Relaxed structures: In2GaAlSb4

The Al and In atoms of In2GaAlSb4 were arranged in different patterns on the sites that they share. All patterns used one cell of 16 atoms with 6 of these sites, and the atoms and the lattice relaxed.

In2GaAlSb4 (Pm), relaxed in PBE (VASP):
{"group": "Pm", "cell": {"a": 6.434, "b": 4.539, "c": 9.096, "beta": 90.03}, "sites": [["Al", "1b", 0.5012, 0.5, 0.2572], ["Ga", "1a", 0.0014, 0, 0.493], ["In", "1a", 0.9999, 0, 0.0075], ["In", "1b", 0.4999, 0.5, 0.7421], ["Sb", "1a", 0.2334, 0, 0.7395], ["Sb", "1a", 0.2657, 0, 0.2616], ["Sb", "1b", 0.7329, 0.5, 0.0103], ["Sb", "1b", 0.7656, 0.5, 0.4889]]}
